Computed properties of Ag6InSn (P-6m2)

Ag6InSn was derived from Ni6InSn (P-6m2) by replacing Ni by Ag.

How was it computed?
The geometry is from r2SCAN (500 eV cutoff) under symmetry constraints. Values from PBEsol and the machine-learned potential MACE-MPA-0 follow a separate relaxation.

Computing times, on virtual CPUs of a shared AMD EPYC server
Method | k-points | One run
r2SCAN | 9×9×9 | 2.3 min on 1 CPU
PBEsol | 9×9×9 | 84 s on 1 CPU
r2SCAN+SOC | 9×9×9 | 2.7 min on 2 CPUs
HSE06 | 7×7×7 | 90 s on 8 CPUs
MACE-MPA-0 | n/a | under 1 s on 1 CPU
One run is the wall time to compute the 8-atom cell from scratch, at fixed geometry with those k-points, plus any analysis of its bands, orbitals and charges, which differs between methods.

The resistivity is only the part that phonons cause in a perfect, ordered crystal, by the Boltzmann equation with harmonic phonons and no thermal expansion. In tests, half of 74 compounds measured 1.1 to 2 times r2SCAN's value, or 1.2 to 2.1 times PBEsol's, in part from their defects. A quarter measured more, carbides often several times as much, and a few about a third less than was computed. The mean over directions is the inverse of the mean conductivity, and is near a polycrystal's value.

Where are the atoms?
The crystal is hexagonal (P-6m2). Its primitive cell in POSCAR format:
Ag6InSn
1.0
5.9958 0 0
-2.9979 5.1925 0
0 0 4.7788
Ag In Sn
6 1 1
Direct
0.5036 0.4964 0
0.9927 0.4964 0
0.5036 0.0073 0
0.8313 0.1687 0.5
0.3375 0.1687 0.5
0.8313 0.6625 0.5
0 0 0
0.3333 0.6667 0.5

What does the calculation predict?
Method | Formation energy (eV/atom) | Volume per atom (Å³) | Resistivity from phonons at 300 K (mean over directions), in μΩ cm | Bulk modulus (GPa)
r2SCAN | −0.012 | 18.60 | 8.88 | n/a
PBEsol | −0.056 | 17.96 | 7.76 | 103
MACE-MPA-0 | −0.039 | 19.25 | n/a | 64

It has no band gap in r2SCAN. It has none in HSE06 either.

What is known of its stability?
At 0 K, r2SCAN finds no imaginary vibration in a supercell of 96 atoms.